Relaxed structures: PtAs2

The amount of S in PtAs2 was varied, by putting it in place of one As atom in cells of 24 and 12 atoms. In each cell the atoms and the lattice relaxed.

S substituting for As in PtAs2 (Pa-3), 6.25% S, relaxed in PBEsol (Quantum ESPRESSO):
{"group": "R3", "cell": {"a": 8.46, "c": 20.759}, "sites": [["As", "3a", 0, 0, 0.1907], ["As", "3a", 0, 0, 0.3087], ["As", "3a", 0, 0, 0.6935], ["As", "9b", 0.0105, 0.756, 0.5641], ["As", "9b", 0.0111, 0.7563, 0.0635], ["As", "9b", 0.0888, 0.4116, 0.6027], ["As", "9b", 0.0894, 0.4123, 0.103], ["Pt", "3a", 0, 0, 0.5002], ["Pt", "3a", 0, 0, 0.9998], ["Pt", "9b", 0.0014, 0.5011, 0.4995], ["Pt", "9b", 0.1669, 0.3343, 0.3338], ["S", "3a", 0, 0, 0.8074]]}

S substituting for As in PtAs2 (Pa-3), 12.5% S, relaxed in PBEsol (Quantum ESPRESSO):
{"group": "R3", "cell": {"a": 8.471, "c": 10.322}, "sites": [["As", "3a", 0, 0, 0.614], ["As", "9b", 0.0121, 0.2549, 0.873], ["As", "9b", 0.0887, 0.6771, 0.7943], ["Pt", "3a", 0, 0, 0.0006], ["Pt", "9b", 0, 0.4996, 0.0004], ["S", "3a", 0, 0, 0.3822]]}
